BaLa2MgS5 (I4/mcm)

This crystal was modelled from BaLa2ZnS5 (I4/mcm) by replacing Zn by Mg.

Structure relaxed by r2SCAN in the program VASP. Also run on that structure: the hybrid HSE06 (VASP). Relaxed separately: PBEsol (VASP) and the machine-learned potential PET-OMat-S.

Computing times, on virtual CPUs of a shared Intel Xeon server
Method | k-points | One run
r2SCAN (VASP) | 5×5×5 | 12 min on 16 CPUs
PBEsol (VASP) | 5×5×5 | 4.3 min on 16 CPUs
HSE06 (VASP) | 3×3×3 | 26 min on 16 CPUs
PET-OMat-S | n/a | under 1 s on 1 CPU
One run is the wall time to compute the 18-atom cell from scratch, at fixed geometry with those k-points, plus any analysis of its bands, orbitals and charges, which differs between methods.

The formation energy's elemental references include the S8 molecule.

data_BaLa2MgS5
_symmetry_space_group_name_H-M 'I4/mcm'
_symmetry_Int_Tables_number 140
_cell_length_a 8.02
_cell_length_b 8.02
_cell_length_c 13.961
_cell_angle_alpha 90
_cell_angle_beta 90
_cell_angle_gamma 90
loop_
_atom_site_label
_atom_site_fract_x
_atom_site_fract_y
_atom_site_fract_z
S1 0 0 0
S2 0.1523 0.3477 0.1344
Mg1 0 0.5 0.25
Ba1 0 0 0.25
La1 0.3371 0.1629 0

At 0 K, PET-OMat-S finds no imaginary vibration at the zone centre.

Property | r2SCAN | HSE06 | PBEsol | PET-OMat-S
Band gap (eV) | 1.83 | 2.31 | 1.25 | n/a
Formation energy (eV/atom) | −2.331 | n/a | −2.052 | −2.005
Volume per atom (Å³) | 24.94 | n/a | 23.96 | 25.15
Bulk modulus (GPa) | n/a | n/a | n/a | 55

In r2SCAN the gap is direct; the valence edge is mainly S p; the conduction edge is mainly La d.